Computed properties of Hg5Sn (R32)

The starting structure is that of Au5Sn (R32), with Au replaced by Hg.

PBE: plane-wave DFT (our DFT code), gave the structure

Computing times, on virtual CPUs of a shared Intel Xeon (Granite Rapids) server
Method | k-points | One run
PBE (our DFT code) | 8×8×8 | 2.5 min on 1 CPU
r2SCAN+SOC (our DFT code) | 8×8×8 | 7.9 min on 2 CPUs
One run is the wall time to compute the 6-atom cell from scratch, at fixed geometry with those k-points, plus any analysis of its bands, orbitals and charges, which differs between methods.

A machine-learned potential finds that this structure, once disturbed, distorts and gains at least 17 meV per atom. The density of states is a broadened average over interpolated bands, and can be 20% or more from the value at the Fermi level itself. PBE: This metal's phonons change too much with the k-mesh or smearing to give. The k-mesh alone can make changes of about 3% in the density of states, so its trend here is hardly resolved.

The crystal is trigonal (R32). Its primitive cell in extended XYZ format, in Å:
6
Lattice="5.3045 1.7071 2.9568 5.3045 -3.4142 0 5.3045 1.7071 -2.9568" pbc="T T T"
Sn 0 0 0
Hg 10.494 0 0
Hg 7.957 1.766 -1.02
Hg 7.957 0 2.039
Hg 7.957 -1.766 -1.02
Hg 5.42 0 0

At 0 K, PBE finds no imaginary vibration at the zone centre. In PBE it is unstable against its elements.

Property | PBE
Formation energy (eV/atom) | 0.049
Volume per atom (Å³) | 26.78
Density of states at E_F (states/eV per atom) | 0.35

It has no band gap in PBE. Local-orbital PBE in the program SIESTA disagrees on the volume per atom, giving 23.19 Å³. The machine-learned potential PET-MAD-S 1.6 has no result, as it relaxes the parent to another structure.